Relaxed structures: In4Sb3As

One point defect at a time was put into In4Sb3As: Sb vacancy; As vacancy; In vacancy. The perfect cell has 32 atoms. Its lattice was held, and the atoms relaxed.

A neutral Sb vacancy in In4Sb3As (P-43m), 32-atom cell, relaxed in PBE (VASP):
{"group": "I-42m", "cell": {"a": 13.055, "c": 13.055}, "sites": [["As", "8i", 0.2499, 0.2499, 0.4983], ["In", "8i", 0.1173, 0.1173, 0.0975], ["In", "8i", 0.1294, 0.1294, 0.6239], ["In", "16j", 0.1292, 0.3683, 0.3764], ["Sb", "2b", 0, 0, 0.5], ["Sb", "4c", 0, 0.5, 0], ["Sb", "16j", 0.0014, 0.2447, 0.2431]]}

A neutral In vacancy in In4Sb3As (P-43m), 32-atom cell, spin-polarized, relaxed in PBE (VASP):
{"group": "R3m", "cell": {"a": 18.462, "c": 11.306}, "sites": [["As", "3a", 0, 0, 0.2271], ["As", "9b", 0.1669, 0.3338, 0.5848], ["In", "9b", 0.0007, 0.5004, 0.0082], ["In", "9b", 0.0866, 0.1732, 0.6736], ["In", "9b", 0.1531, 0.0765, 0.3292], ["In", "18c", 0.0922, 0.4224, 0.6598], ["Sb", "9b", 0.0693, 0.1386, 0.9238], ["Sb", "9b", 0.1657, 0.0829, 0.5836], ["Sb", "18c", 0.085, 0.4153, 0.9161]]}
